Relaxed structures: Ga6Se7

Biaxial strain was applied to Ga6Se7 in the (001) plane. Positive strain is tensile. The atoms and the rest of the lattice relaxed, so that the only stress is the imposed one.

Ga6Se7 (P21/m), +0.5% biaxial strain in the (001) plane, relaxed in PBEsol (GPAW):
{"group": "P2_1/m", "cell": {"a": 8.828, "b": 3.844, "c": 16.515, "beta": 99.95}, "sites": [["Ga", "2e", 0.0146, 0.75, 0.6005], ["Ga", "2e", 0.0788, 0.75, 0.1331], ["Ga", "2e", 0.1743, 0.25, 0.8192], ["Ga", "2e", 0.3331, 0.75, 0.4635], ["Ga", "2e", 0.3516, 0.25, 0.0488], ["Ga", "2e", 0.4925, 0.75, 0.2712], ["Se", "2e", 0.1232, 0.75, 0.3429], ["Se", "2e", 0.1642, 0.75, 0.9975], ["Se", "2e", 0.1727, 0.25, 0.5353], ["Se", "2e", 0.2311, 0.75, 0.7315], ["Se", "2e", 0.2537, 0.25, 0.1869], ["Se", "2e", 0.4412, 0.25, 0.9068], ["Se", "2e", 0.4777, 0.25, 0.4054]]}

Ga6Se7 (P21/m), +1% biaxial strain in the (001) plane, relaxed in PBEsol (GPAW):
{"group": "P2_1/m", "cell": {"a": 8.872, "b": 3.863, "c": 16.44, "beta": 100.12}, "sites": [["Ga", "2e", 0.0136, 0.75, 0.601], ["Ga", "2e", 0.0799, 0.75, 0.1334], ["Ga", "2e", 0.1733, 0.25, 0.8197], ["Ga", "2e", 0.3325, 0.75, 0.4643], ["Ga", "2e", 0.3516, 0.25, 0.0485], ["Ga", "2e", 0.4942, 0.75, 0.2718], ["Se", "2e", 0.1237, 0.75, 0.3429], ["Se", "2e", 0.1648, 0.75, 0.9971], ["Se", "2e", 0.1722, 0.25, 0.5356], ["Se", "2e", 0.2292, 0.75, 0.7317], ["Se", "2e", 0.2545, 0.25, 0.1869], ["Se", "2e", 0.441, 0.25, 0.9065], ["Se", "2e", 0.4763, 0.25, 0.4054]]}

Ga6Se7 (P21/m), +1.5% biaxial strain in the (001) plane, relaxed in PBEsol (GPAW) (doubtful):
{"group": "P2_1/m", "cell": {"a": 8.916, "b": 3.883, "c": 16.366, "beta": 100.27}, "sites": [["Ga", "2e", 0.0123, 0.75, 0.6016], ["Ga", "2e", 0.0811, 0.75, 0.1336], ["Ga", "2e", 0.1723, 0.25, 0.8202], ["Ga", "2e", 0.3318, 0.75, 0.4652], ["Ga", "2e", 0.3515, 0.25, 0.0482], ["Ga", "2e", 0.4956, 0.75, 0.2726], ["Se", "2e", 0.1245, 0.75, 0.3428], ["Se", "2e", 0.1655, 0.75, 0.9967], ["Se", "2e", 0.1718, 0.25, 0.5359], ["Se", "2e", 0.2273, 0.75, 0.732], ["Se", "2e", 0.2552, 0.25, 0.1869], ["Se", "2e", 0.4407, 0.25, 0.9063], ["Se", "2e", 0.4749, 0.25, 0.4053]]}

Ga6Se7 (P21/m), +1.5% biaxial strain in the (001) plane, other dimensions held, relaxed in PBEsol (GPAW):
{"group": "P2_1/m", "cell": {"a": 8.916, "b": 3.883, "c": 16.596, "beta": 99.92}, "sites": [["Ga", "2e", 0.0141, 0.75, 0.5991], ["Ga", "2e", 0.0828, 0.75, 0.1347], ["Ga", "2e", 0.1725, 0.25, 0.8205], ["Ga", "2e", 0.3346, 0.75, 0.4634], ["Ga", "2e", 0.3521, 0.25, 0.0491], ["Ga", "2e", 0.4989, 0.75, 0.2716], ["Se", "2e", 0.1239, 0.75, 0.3453], ["Se", "2e", 0.1667, 0.75, 0.9993], ["Se", "2e", 0.1719, 0.25, 0.536], ["Se", "2e", 0.2254, 0.75, 0.7325], ["Se", "2e", 0.2562, 0.25, 0.1873], ["Se", "2e", 0.4393, 0.25, 0.9072], ["Se", "2e", 0.4782, 0.25, 0.4062]]}
